Relaxed structures: Co2MnGa

In Co2MnGa, every Co atom was replaced by Fe or Ru. Each began in the structure of Co2MnGa, and the atoms and the lattice relaxed within its symmetry.

Co2MnGa (Fm-3m), spin-polarized, relaxed in rev-vdW-DF2 (VASP):
{"group": "Fm-3m", "cell": {"a": 5.668}, "sites": [["Co", "8c", 0.25, 0.25, 0.25], ["Ga", "4b", 0, 0, 0.5], ["Mn", "4a", 0, 0, 0]]}

Co2MnGa (Fm-3m), spin-polarized, relaxed in rMS-RPBEl (VASP):
{"group": "Fm-3m", "cell": {"a": 5.677}, "sites": [["Co", "8c", 0.25, 0.25, 0.25], ["Ga", "4b", 0, 0, 0.5], ["Mn", "4a", 0, 0, 0]]}

Co2MnGa (Fm-3m), spin-polarized, relaxed in HSE12s (our DFT code) (doubtful):
{"group": "Fm-3m", "cell": {"a": 6.117}, "sites": [["Co", "8c", 0.25, 0.25, 0.25], ["Ga", "4b", 0, 0, 0.5], ["Mn", "4a", 0, 0, 0]]}

Fe2MnGa (Fm-3m), spin-polarized, not the ground state, relaxed in r2SCAN (our DFT code):
{"group": "Fm-3m", "cell": {"a": 5.837}, "sites": [["Fe", "8c", 0.25, 0.25, 0.25], ["Ga", "4b", 0, 0, 0.5], ["Mn", "4a", 0, 0, 0]]}

Fe2MnGa (Fm-3m), spin-polarized, not the ground state, relaxed in r2SCAN+rVV10 (VASP):
{"group": "Fm-3m", "cell": {"a": 5.817}, "sites": [["Fe", "8c", 0.25, 0.25, 0.25], ["Ga", "4b", 0, 0, 0.5], ["Mn", "4a", 0, 0, 0]]}

Fe2MnGa (Fm-3m), spin-polarized, not the ground state, relaxed in rMS-RPBEl (VASP) (doubtful):
{"group": "Fm-3m", "cell": {"a": 5.738}, "sites": [["Fe", "8c", 0.25, 0.25, 0.25], ["Ga", "4b", 0, 0, 0.5], ["Mn", "4a", 0, 0, 0]]}

Fe2MnGa (Fm-3m), spin-polarized, not the ground state, relaxed in HSE06 (our DFT code) (doubtful):
{"group": "Fm-3m", "cell": {"a": 6.096}, "sites": [["Fe", "8c", 0.25, 0.25, 0.25], ["Ga", "4b", 0, 0, 0.5], ["Mn", "4a", 0, 0, 0]]}

Fe2MnGa (Fm-3m), spin-polarized, not the ground state, relaxed in HSE12s (our DFT code) (doubtful):
{"group": "Fm-3m", "cell": {"a": 6.199}, "sites": [["Fe", "8c", 0.25, 0.25, 0.25], ["Ga", "4b", 0, 0, 0.5], ["Mn", "4a", 0, 0, 0]]}

Ru2MnGa (Fm-3m), spin-polarized, not the ground state, relaxed in rev-vdW-DF2 (VASP):
{"group": "Fm-3m", "cell": {"a": 5.951}, "sites": [["Ga", "4b", 0, 0, 0.5], ["Mn", "4a", 0, 0, 0], ["Ru", "8c", 0.25, 0.25, 0.25]]}

Ru2MnGa (Fm-3m), spin-polarized, not the ground state, relaxed in r2SCAN+rVV10 (VASP):
{"group": "Fm-3m", "cell": {"a": 5.95}, "sites": [["Ga", "4b", 0, 0, 0.5], ["Mn", "4a", 0, 0, 0], ["Ru", "8c", 0.25, 0.25, 0.25]]}

Ru2MnGa (Fm-3m), spin-polarized, not the ground state, relaxed in rMS-RPBEl (VASP):
{"group": "Fm-3m", "cell": {"a": 5.945}, "sites": [["Ga", "4b", 0, 0, 0.5], ["Mn", "4a", 0, 0, 0], ["Ru", "8c", 0.25, 0.25, 0.25]]}

Ru2MnGa (Fm-3m), held on the lattice of Co2MnGa, spin-polarized, relaxed in r2SCAN (our DFT code):
{"group": "Fm-3m", "cell": {"a": 5.677}, "sites": [["Ga", "4b", 0, 0, 0.5], ["Mn", "4a", 0, 0, 0], ["Ru", "8c", 0.25, 0.25, 0.25]]}

Ru2MnGa (Fm-3m), held on the lattice of Co2MnGa, spin-polarized, relaxed in PBEsol (our DFT code):
{"group": "Fm-3m", "cell": {"a": 5.633}, "sites": [["Ga", "4b", 0, 0, 0.5], ["Mn", "4a", 0, 0, 0], ["Ru", "8c", 0.25, 0.25, 0.25]]}

Ru2MnGa (Fm-3m), held on the lattice of Co2MnGa, spin-polarized, relaxed in r2SCAN+rVV10 (VASP):
{"group": "Fm-3m", "cell": {"a": 5.66}, "sites": [["Ga", "4b", 0, 0, 0.5], ["Mn", "4a", 0, 0, 0], ["Ru", "8c", 0.25, 0.25, 0.25]]}

Ru2MnGa (Fm-3m), held on the lattice of Co2MnGa, spin-polarized, relaxed in rMS-RPBEl (VASP):
{"group": "Fm-3m", "cell": {"a": 5.677}, "sites": [["Ga", "4b", 0, 0, 0.5], ["Mn", "4a", 0, 0, 0], ["Ru", "8c", 0.25, 0.25, 0.25]]}
